Relaxed structures: KIn2Ga2

The amount of Al in KIn2Ga2 was varied, by putting it in place of one Ga atom in cells of 25 and 10 atoms. In each cell the atoms and the lattice relaxed.

KIn2Ga2 (I4/mmm), relaxed in PBEsol (Quantum ESPRESSO):
{"group": "I4/mmm", "cell": {"a": 4.612, "c": 11.613}, "sites": [["Ga", "4e", 0, 0, 0.3916], ["In", "4d", 0, 0.5, 0.25], ["K", "2a", 0, 0, 0]]}

Al substituting for Ga in KIn2Ga2 (I4/mmm), 10% Al, relaxed in PBEsol (Quantum ESPRESSO):
{"group": "I4", "cell": {"a": 10.321, "c": 11.649}, "sites": [["Al", "2a", 0, 0, 0.1903], ["Ga", "2a", 0, 0, 0.4089], ["Ga", "8c", 0.0998, 0.3001, 0.6919], ["Ga", "8c", 0.1004, 0.3005, 0.9082], ["In", "4b", 0, 0.5, 0.05], ["In", "8c", 0.0999, 0.8003, 0.5502], ["In", "8c", 0.1006, 0.7988, 0.0494], ["K", "2a", 0, 0, 0.8006], ["K", "8c", 0.1005, 0.3012, 0.3003]]}

Al substituting for Ga in KIn2Ga2 (I4/mmm), 25% Al, relaxed in PBEsol (Quantum ESPRESSO):
10
Lattice="-4.6451 4.6451 0 -4.6316 -4.6316 0 2.3158 2.3158 5.8128" pbc="T T T"
K -4.638 0.007 0.004
K 0 0 0.016
Ga -2.316 -2.316 1.262
Ga -2.323 2.323 1.27
In -4.63 -2.298 2.902
In -6.943 0.016 2.902
In -2.334 -0.002 2.902
In -4.647 2.311 2.902
Al 0 0 4.529
Ga -4.638 0.007 4.562

Al substituting for Ga in KIn2Ga2 (I4/mmm), 25% Al, relaxed in r2SCAN (VASP):
10
Lattice="-4.6778 4.6778 0 -4.6737 -4.6737 0 2.3369 2.3369 5.8417" pbc="T T T"
K -4.676 0.002 0.005
K 0 0 0.016
Ga -2.337 -2.337 1.266
Ga -2.339 2.339 1.277
In -4.669 -2.322 2.917
In -7 0.009 2.917
In -2.352 -0.005 2.917
In -4.683 2.326 2.917
Ga -4.676 0.002 4.585
Al 0 0 4.55
